Relaxed structures: ScGe2SbTe5

One point defect at a time was put into ScGe2SbTe5: Ge vacancy (site 2 of 2); Sc-on-Sb antisite; Te vacancy (next to 3 Ge and 3 Sc). The perfect cell has 36 atoms. Its lattice was held, and the atoms relaxed.

A neutral Sc-on-Sb antisite in ScGe2SbTe5 (P3m1), 36-atom cell, relaxed in rev-vdW-DF2 (VASP):
{"group": "P3m1", "cell": {"a": 8.429, "c": 17.061}, "sites": [["Ge", "1b", "1/3", "2/3", 0.1094], ["Ge", "1c", "2/3", "1/3", 0.9114], ["Ge", "3d", 0.166, 0.332, 0.8923], ["Ge", "3d", 0.3323, 0.1661, 0.0993], ["Sb", "3d", 0.0013, 0.5007, 0.672], ["Sc", "1a", 0, 0, 0.3191], ["Sc", "1a", 0, 0, 0.6976], ["Sc", "3d", 0.001, 0.5005, 0.3168], ["Te", "1a", 0, 0, 0.0055], ["Te", "1b", "1/3", "2/3", 0.4058], ["Te", "1b", "1/3", "2/3", 0.8015], ["Te", "1c", "2/3", "1/3", 0.2114], ["Te", "1c", "2/3", "1/3", 0.5724], ["Te", "3d", 0.0024, 0.5012, 0.0056], ["Te", "3d", 0.1552, 0.3103, 0.5843], ["Te", "3d", 0.1657, 0.3314, 0.2109], ["Te", "3d", 0.3276, 0.1638, 0.8], ["Te", "3d", 0.3338, 0.1669, 0.4074]]}

A neutral Te vacancy (next to 3 Ge and 3 Sc) in ScGe2SbTe5 (P3m1), 36-atom cell, relaxed in rev-vdW-DF2 (VASP):
{"group": "P3m1", "cell": {"a": 8.429, "c": 17.061}, "sites": [["Ge", "1a", 0, 0, 0.8936], ["Ge", "1c", "2/3", "1/3", 0.1004], ["Ge", "3d", 0.0235, 0.5117, 0.902], ["Ge", "3d", 0.1297, 0.2594, 0.1086], ["Sb", "1b", "1/3", "2/3", 0.6753], ["Sb", "3d", 0.3403, 0.1702, 0.6803], ["Sc", "1b", "1/3", "2/3", 0.3109], ["Sc", "3d", 0.3569, 0.1784, 0.3157], ["Te", "1a", 0, 0, 0.5806], ["Te", "1b", "1/3", "2/3", 0.0066], ["Te", "1c", "2/3", "1/3", 0.4157], ["Te", "1c", "2/3", "1/3", 0.801], ["Te", "3d", 0.0032, 0.5016, 0.5776], ["Te", "3d", 0.1623, 0.3247, 0.3968], ["Te", "3d", 0.1665, 0.3329, 0.8042], ["Te", "3d", 0.3321, 0.1661, 0.0057], ["Te", "3d", 0.5024, 0.0047, 0.2099]]}
